Relaxed structures: MnPtSn

The amount of Ir in MnPtSn was varied, by putting it in place of one Pt atom in cells of 24 and 12 atoms. In each cell the atoms and the lattice relaxed.

Ir substituting for Pt in MnPtSn (F-43m), 12.5% Ir, spin-polarized, relaxed in PBEsol:
{"group": "F-43m", "cell": {"a": 12.227}, "sites": [["Ir", "4a", 0, 0, 0], ["Mn", "16e", 0.1235, 0.1235, 0.1235], ["Mn", "16e", 0.1251, 0.1251, 0.6251], ["Pt", "4b", 0, 0, 0.5], ["Pt", "24g", 0.0001, 0.25, 0.25], ["Sn", "16e", 0.1241, 0.1241, 0.8759], ["Sn", "16e", 0.1251, 0.1251, 0.3749]]}

Ir substituting for Pt in MnPtSn (F-43m), 25% Ir, spin-polarized, relaxed in PBEsol:
{"group": "P-43m", "cell": {"a": 6.11}, "sites": [["Ir", "1a", 0, 0, 0], ["Mn", "4e", 0.2469, 0.2469, 0.7531], ["Pt", "3c", 0, 0.5, 0.5], ["Sn", "4e", 0.2484, 0.2484, 0.2484]]}
